Relaxed structures: Ir2CoNi

In Ir2CoNi, one Ni atom in 8 was replaced by Fe, Zn or Pt. All runs used one cell of 32 atoms, in which the atoms and the lattice relaxed.

Ir2CoNi (I4/mmm), spin-polarized, relaxed in r2SCAN:
{"group": "I4/mmm", "cell": {"a": 3.781, "c": 7.141}, "sites": [["Co", "2a", 0, 0, 0], ["Ir", "4d", 0, 0.5, 0.25], ["Ni", "2b", 0, 0, 0.5]]}

Ir2CoNi (I4/mmm), spin-polarized, relaxed in HSE06 (doubtful):
{"group": "I4/mmm", "cell": {"a": 3.81, "c": 7.182}, "sites": [["Co", "2a", 0, 0, 0], ["Ir", "4d", 0, 0.5, 0.25], ["Ni", "2b", 0, 0, 0.5]]}

Fe substituting for Ni in Ir2CoNi (I4/mmm), 1 in 8, spin-polarized, relaxed in r2SCAN:
{"group": "I4/mmm", "cell": {"a": 7.585, "c": 14.235}, "sites": [["Co", "4d", 0, 0.5, 0.25], ["Co", "4e", 0, 0, 0.2491], ["Co", "8h", 0.2444, 0.2444, 0.5], ["Fe", "2a", 0, 0, 0], ["Ir", "16n", 0, 0.25, 0.3739], ["Ir", "16n", 0, 0.2511, 0.1241], ["Ni", "2b", 0, 0, 0.5], ["Ni", "4c", 0, 0.5, 0], ["Ni", "8f", 0.25, 0.25, 0.25]]}

Fe substituting for Ni in Ir2CoNi (I4/mmm), 1 in 8, spin-polarized, relaxed in PBEsol:
{"group": "I4/mmm", "cell": {"a": 7.42, "c": 14.207}, "sites": [["Co", "4d", 0, 0.5, 0.25], ["Co", "4e", 0, 0, 0.2504], ["Co", "8h", 0.2488, 0.2488, 0], ["Fe", "2a", 0, 0, 0], ["Ir", "16n", 0, 0.2496, 0.1245], ["Ir", "16n", 0, 0.2503, 0.3754], ["Ni", "2b", 0, 0, 0.5], ["Ni", "4c", 0, 0.5, 0], ["Ni", "8f", 0.25, 0.25, 0.25]]}

Fe substituting for Ni in Ir2CoNi (I4/mmm), 1 in 8, spin-polarized, relaxed in HSE06 (doubtful):
{"group": "I4/mmm", "cell": {"a": 7.678, "c": 14.227}, "sites": [["Co", "4d", 0, 0.5, 0.25], ["Co", "4e", 0, 0, 0.2482], ["Co", "8h", 0.2448, 0.2448, 0.5], ["Fe", "2a", 0, 0, 0], ["Ir", "16n", 0, 0.2486, 0.3741], ["Ir", "16n", 0, 0.2514, 0.1245], ["Ni", "2b", 0, 0, 0.5], ["Ni", "4c", 0, 0.5, 0], ["Ni", "8f", 0.25, 0.25, 0.25]]}

Zn substituting for Ni in Ir2CoNi (I4/mmm), 1 in 8, spin-polarized, relaxed in r2SCAN:
{"group": "I4/mmm", "cell": {"a": 7.592, "c": 14.253}, "sites": [["Co", "4d", 0, 0.5, 0.25], ["Co", "4e", 0, 0, 0.2492], ["Co", "8h", 0.2468, 0.2468, 0.5], ["Ir", "16n", 0, 0.2492, 0.3748], ["Ir", "16n", 0, 0.2528, 0.1263], ["Ni", "2b", 0, 0, 0.5], ["Ni", "4c", 0, 0.5, 0], ["Ni", "8f", 0.25, 0.25, 0.25], ["Zn", "2a", 0, 0, 0]]}

Zn substituting for Ni in Ir2CoNi (I4/mmm), 1 in 8, spin-polarized, relaxed in PBEsol (doubtful):
{"group": "I4/mmm", "cell": {"a": 7.436, "c": 14.227}, "sites": [["Co", "4d", 0, 0.5, 0.25], ["Co", "4e", 0, 0, 0.2497], ["Co", "8h", 0.2471, 0.2471, 0.5], ["Ir", "16n", 0, 0.2497, 0.3748], ["Ir", "16n", 0, 0.2517, 0.1268], ["Ni", "2b", 0, 0, 0.5], ["Ni", "4c", 0, 0.5, 0], ["Ni", "8f", 0.25, 0.25, 0.25], ["Zn", "2a", 0, 0, 0]]}

Zn substituting for Ni in Ir2CoNi (I4/mmm), 1 in 8, spin-polarized, relaxed in HSE06 (doubtful):
{"group": "I4/mmm", "cell": {"a": 7.66, "c": 14.303}, "sites": [["Co", "4d", 0, 0.5, 0.25], ["Co", "4e", 0, 0, 0.249], ["Co", "8h", 0.2475, 0.2475, 0.5], ["Ir", "16n", 0, 0.2492, 0.3745], ["Ir", "16n", 0, 0.2532, 0.1257], ["Ni", "2b", 0, 0, 0.5], ["Ni", "4c", 0, 0.5, 0], ["Ni", "8f", 0.25, 0.25, 0.25], ["Zn", "2a", 0, 0, 0]]}

Pt substituting for Ni in Ir2CoNi (I4/mmm), 1 in 8, spin-polarized, relaxed in r2SCAN:
{"group": "I4/mmm", "cell": {"a": 7.574, "c": 14.407}, "sites": [["Co", "4d", 0, 0.5, 0.25], ["Co", "4e", 0, 0, 0.2507], ["Co", "8h", 0.2472, 0.2472, 0.5], ["Ir", "16n", 0, 0.2499, 0.3753], ["Ir", "16n", 0, 0.2535, 0.1279], ["Ni", "2b", 0, 0, 0.5], ["Ni", "4c", 0, 0.5, 0], ["Ni", "8f", 0.25, 0.25, 0.25], ["Pt", "2a", 0, 0, 0]]}

Pt substituting for Ni in Ir2CoNi (I4/mmm), 1 in 8, spin-polarized, relaxed in PBEsol:
{"group": "I4/mmm", "cell": {"a": 7.433, "c": 14.353}, "sites": [["Co", "4d", 0, 0.5, 0.25], ["Co", "4e", 0, 0, 0.2507], ["Co", "8h", 0.2497, 0.2497, 0.5], ["Ir", "16n", 0, 0.2493, 0.3756], ["Ir", "16n", 0, 0.2539, 0.1279], ["Ni", "2b", 0, 0, 0.5], ["Ni", "4c", 0, 0.5, 0], ["Ni", "8f", 0.25, 0.25, 0.25], ["Pt", "2a", 0, 0, 0]]}
